Relaxed structures: BN

Biaxial strain was applied to BN in the (0001) plane. Positive strain is tensile. The atoms and the rest of the lattice relaxed, so that the only stress is the imposed one.

BN (P63mc), +0.75% biaxial strain in the (0001) plane, relaxed in PBE (Quantum ESPRESSO):
{"group": "P6_3mc", "cell": {"a": 2.573, "c": 4.221}, "sites": [["B", "2b", "1/3", "2/3", 0.0026], ["N", "2b", "1/3", "2/3", 0.3774]]}

BN (P63mc), +1.5% biaxial strain in the (0001) plane, relaxed in PBE (Quantum ESPRESSO):
{"group": "P6_3mc", "cell": {"a": 2.593, "c": 4.217}, "sites": [["B", "2b", "1/3", "2/3", 0.0026], ["N", "2b", "1/3", "2/3", 0.3774]]}

BN (P63mc), +1.5% biaxial strain in the (0001) plane, other dimensions held, relaxed in PBE (Quantum ESPRESSO):
{"group": "P6_3mc", "cell": {"a": 2.593, "c": 4.224}, "sites": [["B", "2b", "1/3", "2/3", 0.0026], ["N", "2b", "1/3", "2/3", 0.3774]]}
